Tetragonal Au7Al from first principles

This crystal was built from Ag7Al (I4/mmm) by replacing Ag by Au.

How was it computed?
The geometry is from r2SCAN (VASP, 500 eV cutoff) under symmetry constraints. Single-point runs followed with the hybrid HSE06 (VASP). Values from the machine-learned potential PET-OMAD-S follow a separate relaxation.

Computing times, on virtual CPUs of a shared Intel Xeon server
Method | k-points | One run
r2SCAN (VASP) | 9×9×9 | not given
r2SCAN (GPAW) | 9×9×9 | 12 min on 8 CPUs
OFR2 (VASP) | 9×9×9 | not given
revTPSS (VASP) | 9×9×9 | not given
HSE06 (VASP) | 8×8×8 | not given
PET-OMAD-S | n/a | under 1 s on 1 CPU
One run is the wall time to compute the 8-atom cell from scratch, at fixed geometry with those k-points, plus any analysis of its bands, orbitals and charges, which differs between methods. HSE06 (VASP) takes its exact exchange from every second k-point along each axis.

HSE06 tends to make a metal's bands too wide and its moments too large, so a GGA is often nearer to measurement. The density of states is a broadened average over interpolated bands, and can be 20% or more from the value at the Fermi level itself.

What does the calculation predict?
Property | r2SCAN | HSE06 | PET-OMAD-S
Formation energy (eV/atom) | −0.109 | n/a | −0.131
Volume per atom (Å³) | 17.15 | n/a | 16.66
Bulk modulus (GPa) | n/a | n/a | 156
Density of states at E_F (states/eV per atom) | 0.27 | 0.21 | n/a

It has no band gap in r2SCAN, and the states at the Fermi level are mainly Au d and Au p. It has none in HSE06 either.

What is known of its stability?
At 0 K, PET-OMAD-S finds no imaginary vibration in a supercell of 32 atoms.

Where are the atoms?
data_Au7Al
_symmetry_space_group_name_H-M 'I4/mmm'
_symmetry_Int_Tables_number 139
_cell_length_a 4.108
_cell_length_b 4.108
_cell_length_c 16.259
_cell_angle_alpha 90
_cell_angle_beta 90
_cell_angle_gamma 90
loop_
_atom_site_label
_atom_site_fract_x
_atom_site_fract_y
_atom_site_fract_z
Al1 0 0 0.5
Au1 0 0 0
Au2 0 0 0.2472
Au3 0 0.5 0.1198